BaTiNi2Sb2 (R3m)

The starting structure is that of YPtSb (F-43m), with Pt replaced by Ni and Y replaced by equal parts of Ba and Ti in one ordered arrangement.

PBEsol: plane-wave DFT (VASP), gave the structure
MACE-MPA-0: machine-learned potential, relaxed for itself

Computing times, on virtual CPUs of a shared server
Method | k-points | One run
PBEsol (VASP) | 10×10×10 | 2.9 min on 2 CPUs
MACE-MPA-0 | n/a | under 1 s on 1 CPU
One run is the wall time to compute the 6-atom cell from scratch, at fixed geometry with those k-points, plus any analysis of its bands, orbitals and charges, which differs between methods.

The density of states is a broadened average over interpolated bands, and can be 20% or more from the value at the Fermi level itself. The properties listed below are for a state with no moment on Ni.

The crystal is trigonal (R3m). Its primitive cell in JSON:
{"lattice_angstrom": [[-4.2584, 0.0, 0.0], [2.1292, -3.6879, 0.0], [2.1292, 1.2293, 8.3783]], "species": ["Ti", "Ni", "Ni", "Sb", "Sb", "Ba"], "fractional": [[0.5061, 0.7531, 0.2592], [0.6863, 0.8431, 0.5294], [0.7776, 0.3888, 0.1664], [0.0424, 0.0212, 0.0636], [0.9781, 0.489, 0.4671], [0.5096, 0.2548, 0.7644]]}

At 0 K, MACE-MPA-0 finds no imaginary vibration in a supercell of 24 atoms.

Formation energy (eV/atom): PBEsol gives −0.613, MACE-MPA-0 gives −0.606
Volume per atom (Å³): PBEsol gives 21.93, MACE-MPA-0 gives 23.04
Bulk modulus (GPa): MACE-MPA-0 gives 66
Density of states at E_F (states/eV per atom): PBEsol gives 0.43

It has no band gap in PBEsol.